Relaxed structures: Co4Rh

Biaxial strain was applied to Co4Rh in the (001) plane. Positive strain is tensile. The atoms and the rest of the lattice relaxed, so that the only stress is the imposed one.

Co4Rh (I4/m), spin-polarized, relaxed in HSE06:
{"group": "I4/m", "cell": {"a": 5.821, "c": 3.608}, "sites": [["Co", "8h", 0.0993, 0.6957, 0.5], ["Rh", "2a", 0, 0, 0]]}

Co4Rh (I4/m), -1% biaxial strain in the (001) plane, spin-polarized, relaxed in r2SCAN:
{"group": "I4/m", "cell": {"a": 5.651, "c": 3.621}, "sites": [["Co", "8h", 0.0972, 0.696, 0.5], ["Rh", "2a", 0, 0, 0]]}

Co4Rh (I4/m), -1% biaxial strain in the (001) plane, spin-polarized, relaxed in PBEsol:
{"group": "I4/m", "cell": {"a": 5.565, "c": 3.595}, "sites": [["Co", "8h", 0.0954, 0.6952, 0.5], ["Rh", "2a", 0, 0, 0]]}

Co4Rh (I4/m), -1% biaxial strain in the (001) plane, spin-polarized, relaxed in HSE06:
{"group": "I4/m", "cell": {"a": 5.762, "c": 3.659}, "sites": [["Co", "8h", 0.0989, 0.6966, 0.5], ["Rh", "2a", 0, 0, 0]]}

Co4Rh (I4/m), +1% biaxial strain in the (001) plane, spin-polarized, relaxed in r2SCAN:
{"group": "I4/m", "cell": {"a": 5.765, "c": 3.526}, "sites": [["Co", "8h", 0.0991, 0.6945, 0.5], ["Rh", "2a", 0, 0, 0]]}

Co4Rh (I4/m), +1% biaxial strain in the (001) plane, spin-polarized, relaxed in PBEsol:
{"group": "I4/m", "cell": {"a": 5.678, "c": 3.508}, "sites": [["Co", "8h", 0.0976, 0.694, 0.5], ["Rh", "2a", 0, 0, 0]]}

Co4Rh (I4/m), +1% biaxial strain in the (001) plane, spin-polarized, relaxed in HSE06:
{"group": "I4/m", "cell": {"a": 5.878, "c": 3.56}, "sites": [["Co", "8h", 0.0996, 0.6951, 0.5], ["Rh", "2a", 0, 0, 0]]}

Co4Rh (I4/m), +2% biaxial strain in the (001) plane, spin-polarized, relaxed in r2SCAN:
{"group": "I4/m", "cell": {"a": 5.822, "c": 3.476}, "sites": [["Co", "8h", 0.1, 0.6937, 0.5], ["Rh", "2a", 0, 0, 0]]}

Co4Rh (I4/m), +2% biaxial strain in the (001) plane, spin-polarized, relaxed in PBEsol:
{"group": "I4/m", "cell": {"a": 5.734, "c": 3.461}, "sites": [["Co", "8h", 0.0987, 0.6933, 0.5], ["Rh", "2a", 0, 0, 0]]}

Co4Rh (I4/m), +2% biaxial strain in the (001) plane, spin-polarized, relaxed in HSE06:
{"group": "I4/m", "cell": {"a": 5.937, "c": 3.504}, "sites": [["Co", "8h", 0.0999, 0.6945, 0.5], ["Rh", "2a", 0, 0, 0]]}

Co4Rh (I4/m), +2% biaxial strain in the (001) plane, other dimensions held, spin-polarized, relaxed in r2SCAN:
{"group": "I4/m", "cell": {"a": 5.822, "c": 3.574}, "sites": [["Co", "8h", 0.0994, 0.6951, 0.5], ["Rh", "2a", 0, 0, 0]]}

Co4Rh (I4/m), +2% biaxial strain in the (001) plane, other dimensions held, spin-polarized, relaxed in PBEsol:
{"group": "I4/m", "cell": {"a": 5.734, "c": 3.552}, "sites": [["Co", "8h", 0.0975, 0.6939, 0.5], ["Rh", "2a", 0, 0, 0]]}

Co4Rh (I4/m), +2% biaxial strain in the (001) plane, other dimensions held, spin-polarized, relaxed in HSE06:
{"group": "I4/m", "cell": {"a": 5.937, "c": 3.61}, "sites": [["Co", "8h", 0.099, 0.6953, 0.5], ["Rh", "2a", 0, 0, 0]]}
